Relaxed structures: Pd12AgSn3

In Pd12AgSn3, one Sn atom in 6 (site 1 of 2) was replaced by Pb or Bi. All runs used one cell of 32 atoms, in which the atoms and the lattice relaxed.

Pd12AgSn3 (P4/mmm), relaxed in r2SCAN:
{"group": "P4/mmm", "cell": {"a": 4.007, "c": 15.839}, "sites": [["Ag", "1c", 0.5, 0.5, 0], ["Pd", "1a", 0, 0, 0], ["Pd", "1b", 0, 0, 0.5], ["Pd", "2g", 0, 0, 0.2499], ["Pd", "4i", 0, 0.5, 0.1249], ["Pd", "4i", 0, 0.5, 0.3741], ["Sn", "1d", 0.5, 0.5, 0.5], ["Sn", "2h", 0.5, 0.5, 0.2456]]}

Pd12AgSn3 (P4/mmm), relaxed in PBEsol:
{"group": "P4/mmm", "cell": {"a": 3.974, "c": 15.74}, "sites": [["Ag", "1c", 0.5, 0.5, 0], ["Pd", "1a", 0, 0, 0], ["Pd", "1b", 0, 0, 0.5], ["Pd", "2g", 0, 0, 0.2496], ["Pd", "4i", 0, 0.5, 0.1241], ["Pd", "4i", 0, 0.5, 0.3739], ["Sn", "1d", 0.5, 0.5, 0.5], ["Sn", "2h", 0.5, 0.5, 0.2455]]}

Pd12AgSn3 (P4/mmm), relaxed in HSE06:
{"group": "P4/mmm", "cell": {"a": 4.009, "c": 15.823}, "sites": [["Ag", "1c", 0.5, 0.5, 0], ["Pd", "1a", 0, 0, 0], ["Pd", "1b", 0, 0, 0.5], ["Pd", "2g", 0, 0, 0.2505], ["Pd", "4i", 0, 0.5, 0.1264], ["Pd", "4i", 0, 0.5, 0.3744], ["Sn", "1d", 0.5, 0.5, 0.5], ["Sn", "2h", 0.5, 0.5, 0.2456]]}

Pd12AgSn3 (P4/mmm), relaxed in HSEsol:
{"group": "P4/mmm", "cell": {"a": 3.966, "c": 15.648}, "sites": [["Ag", "1c", 0.5, 0.5, 0], ["Pd", "1a", 0, 0, 0], ["Pd", "1b", 0, 0, 0.5], ["Pd", "2g", 0, 0, 0.2501], ["Pd", "4i", 0, 0.5, 0.1257], ["Pd", "4i", 0, 0.5, 0.3742], ["Sn", "1d", 0.5, 0.5, 0.5], ["Sn", "2h", 0.5, 0.5, 0.2455]]}

Pb substituting for Sn (site 1 of 2) in Pd12AgSn3 (P4/mmm), 1 in 6, relaxed in r2SCAN:
{"group": "I4/mmm", "cell": {"a": 5.686, "c": 31.669}, "sites": [["Ag", "4e", 0, 0, 0.2499], ["Pb", "2b", 0, 0, 0.5], ["Pd", "4c", 0, 0.5, 0], ["Pd", "4d", 0, 0.5, 0.25], ["Pd", "8g", 0, 0.5, 0.1258], ["Pd", "16m", 0.2475, 0.2475, 0.0642], ["Pd", "16m", 0.2497, 0.2497, 0.3121], ["Sn", "2a", 0, 0, 0], ["Sn", "4e", 0, 0, 0.1282], ["Sn", "4e", 0, 0, 0.3726]]}

Pb substituting for Sn (site 1 of 2) in Pd12AgSn3 (P4/mmm), 1 in 6, relaxed in PBEsol:
{"group": "I4/mmm", "cell": {"a": 5.637, "c": 31.481}, "sites": [["Ag", "4e", 0, 0, 0.2499], ["Pb", "2b", 0, 0, 0.5], ["Pd", "4c", 0, 0.5, 0], ["Pd", "4d", 0, 0.5, 0.25], ["Pd", "8g", 0, 0.5, 0.1259], ["Pd", "16m", 0.2478, 0.2478, 0.0642], ["Pd", "16m", 0.2497, 0.2497, 0.3117], ["Sn", "2a", 0, 0, 0], ["Sn", "4e", 0, 0, 0.1281], ["Sn", "4e", 0, 0, 0.3725]]}

Pb substituting for Sn (site 1 of 2) in Pd12AgSn3 (P4/mmm), 1 in 6, relaxed in HSE06:
{"group": "I4/mmm", "cell": {"a": 5.693, "c": 31.595}, "sites": [["Ag", "4e", 0, 0, 0.2499], ["Pb", "2b", 0, 0, 0.5], ["Pd", "4c", 0, 0.5, 0], ["Pd", "4d", 0, 0.5, 0.25], ["Pd", "8g", 0, 0.5, 0.1255], ["Pd", "16m", 0.2476, 0.2476, 0.064], ["Pd", "16m", 0.2498, 0.2498, 0.3129], ["Sn", "2a", 0, 0, 0], ["Sn", "4e", 0, 0, 0.1281], ["Sn", "4e", 0, 0, 0.3726]]}

Bi substituting for Sn (site 1 of 2) in Pd12AgSn3 (P4/mmm), 1 in 6, relaxed in r2SCAN:
{"group": "I4/mmm", "cell": {"a": 5.681, "c": 31.802}, "sites": [["Ag", "4e", 0, 0, 0.2498], ["Bi", "2b", 0, 0, 0.5], ["Pd", "4c", 0, 0.5, 0], ["Pd", "4d", 0, 0.5, 0.25], ["Pd", "8g", 0, 0.5, 0.1254], ["Pd", "16m", 0.2468, 0.2468, 0.0642], ["Pd", "16m", 0.2493, 0.2493, 0.3121], ["Sn", "2a", 0, 0, 0], ["Sn", "4e", 0, 0, 0.1291], ["Sn", "4e", 0, 0, 0.3722]]}

Bi substituting for Sn (site 1 of 2) in Pd12AgSn3 (P4/mmm), 1 in 6, relaxed in PBEsol:
{"group": "I4/mmm", "cell": {"a": 5.635, "c": 31.576}, "sites": [["Ag", "4e", 0, 0, 0.2498], ["Bi", "2b", 0, 0, 0.5], ["Pd", "4c", 0, 0.5, 0], ["Pd", "4d", 0, 0.5, 0.25], ["Pd", "8g", 0, 0.5, 0.1255], ["Pd", "16m", 0.247, 0.247, 0.0642], ["Pd", "16m", 0.2493, 0.2493, 0.3117], ["Sn", "2a", 0, 0, 0], ["Sn", "4e", 0, 0, 0.1291], ["Sn", "4e", 0, 0, 0.3722]]}

Bi substituting for Sn (site 1 of 2) in Pd12AgSn3 (P4/mmm), 1 in 6, relaxed in HSE06:
{"group": "I4/mmm", "cell": {"a": 5.675, "c": 31.865}, "sites": [["Ag", "4e", 0, 0, 0.2498], ["Bi", "2b", 0, 0, 0.5], ["Pd", "4c", 0, 0.5, 0], ["Pd", "4d", 0, 0.5, 0.25], ["Pd", "8g", 0, 0.5, 0.1249], ["Pd", "16m", 0.2472, 0.2472, 0.0638], ["Pd", "16m", 0.2494, 0.2494, 0.313], ["Sn", "2a", 0, 0, 0], ["Sn", "4e", 0, 0, 0.1289], ["Sn", "4e", 0, 0, 0.3722]]}

Bi substituting for Sn (site 1 of 2) in Pd12AgSn3 (P4/mmm), 1 in 6, relaxed in HSEsol:
{"group": "I4/mmm", "cell": {"a": 5.612, "c": 31.514}, "sites": [["Ag", "4e", 0, 0, 0.2498], ["Bi", "2b", 0, 0, 0.5], ["Pd", "4c", 0, 0.5, 0], ["Pd", "4d", 0, 0.5, 0.25], ["Pd", "8g", 0, 0.5, 0.1251], ["Pd", "16m", 0.2474, 0.2474, 0.0638], ["Pd", "16m", 0.2494, 0.2494, 0.3126], ["Sn", "2a", 0, 0, 0], ["Sn", "4e", 0, 0, 0.1289], ["Sn", "4e", 0, 0, 0.3722]]}
